Relaxed structures: AlN

Hydrostatic pressure was applied to AlN. The atoms and the lattice relaxed at each pressure.

AlN (P63mc), at 2.5 GPa, relaxed in PBEsol (Quantum ESPRESSO):
{"group": "P6_3mc", "cell": {"a": 3.103, "c": 4.966}, "sites": [["Al", "2b", "1/3", "2/3", 0.999], ["N", "2b", "1/3", "2/3", 0.381]]}
